Relaxed structures: HfTiO4

Films of HfTiO4 with (110) faces were cut to different thicknesses. Each has the bulk's composition, and bare surfaces. Indices refer to the conventional cell of the ordered crystal (Pmc21). The in-plane lattice was held at the bulk's, and all atoms relaxed.

HfTiO4 (Pmc21), relaxed in PBEsol (Quantum ESPRESSO):
{"group": "Pmc2_1", "cell": {"a": 3.856, "b": 9.31, "c": 6.14}, "sites": [["Hf", "2a", 0, 0.1234, 0.002], ["O", "2a", 0, 0.0235, 0.2755], ["O", "2a", 0, 0.3513, 0.0125], ["O", "2b", 0.5, 0.1866, 0.9644], ["O", "2b", 0.5, 0.4991, 0.7497], ["Ti", "2b", 0.5, 0.397, 0.996]]}

The (110) surface of HfTiO4 (Pmc21), 7.1 Å film, relaxed in PBEsol (Quantum ESPRESSO):
24
Lattice="6.1383 0 0 0 10.0759 0 0 0 19.0464" pbc="T T F"
O 3.051 4.215 6.606
O 6.135 8.783 6.608
O 4.667 1.374 7.437
O 1.567 1.307 7.462
Hf 3.092 2.496 7.519
O 1.514 6.371 7.635
O 4.561 6.395 7.621
Ti 6.115 7.364 7.676
Hf 0.02 0.242 7.928
Ti 3.047 5.467 7.967
O 3.08 3.666 9.095
O 6.12 8.508 9.112
O 3.051 5.988 9.934
O 0.011 0.754 9.951
Hf 3.089 4.178 11.119
Ti 6.116 9.029 11.079
Ti 3.045 7.131 11.37
O 1.492 8.101 11.425
O 4.583 8.125 11.412
Hf 0.023 1.924 11.527
O 1.598 3.045 11.61
O 4.636 3.112 11.585
O 6.12 0.205 12.44
O 3.066 5.712 12.439
